Orthorhombic Eu2BiSb2 from first principles

This crystal was modelled from Ba2BiSb2 (Immm) by replacing Ba by Eu.

We optimised the atoms and lattice with plane-wave PBEsol in our DFT code, keeping the symmetry. We then ran AM05+U (VASP; U = 6 eV on Eu f) on the result. For comparison we relaxed it with the hybrid HSE06 (our DFT code).

Computing times, on virtual CPUs of a shared AMD EPYC server
Method | k-points | One run
PBEsol (our DFT code) | 9×9×9 | 2 min on 1 CPU
AM05+U (VASP) | 9×9×9 | not given
r2SCAN (our DFT code) | 9×9×9 | 78 s on 2 CPUs
HSE06 (our DFT code) | 7×7×7 | 51 s on 16 CPUs
One run is the wall time to compute the 5-atom cell from scratch, at fixed geometry with those k-points, plus any analysis of its bands, orbitals and charges, which differs between methods.

PBEsol: Without U the 4f levels lie too near the Fermi level. HSE06: An open 4f shell can settle in one of several states, which need not be the lowest. AM05+U: An open 4f shell can settle in one of several states. HSE06 tends to make a metal's bands too wide and its moments too large, so a GGA is often nearer to measurement. The density of states is a broadened average over interpolated bands, and can be 20% or more from the value at the Fermi level itself. Bulk Eu2BiSb2 was computed with parallel spins. At its relaxed geometry under PBEsol, the lower of two antiparallel starts ends within 15 meV per magnetic atom, so the true order is left open.

{"space_group": "Immm (No. 71)", "abc_angstrom": [4.412, 7.669, 8.808], "angles": [90, 90, 90], "sites": [["Sb", "4g", 0, 0.3, 0], ["Eu", "4i", 0, 0, 0.2791], ["Bi", "2b", 0.5, 0, 0]]}

Formation energy (eV/atom): PBEsol gives −0.867, HSE06 gives −0.890
Spin moment per atom (μB): PBEsol gives 2.72, HSE06 gives 2.80, AM05+U gives 2.81
Volume per atom (Å³): PBEsol gives 29.80, HSE06 gives 32.39
Bulk modulus (GPa): PBEsol gives 48
Density of states at E_F (states/eV per atom): PBEsol gives 1.82, HSE06 gives 0.35, AM05+U gives 0.45
Shear modulus (GPa): PBEsol gives 27

It has no band gap in PBEsol, and the states at the Fermi level are mainly Eu f. It has none in HSE06 either. In VASP, PBEsol gives a density of states at E_F of 1.98 states/eV per atom.

At 0 K, PBEsol finds no imaginary vibration at the zone centre.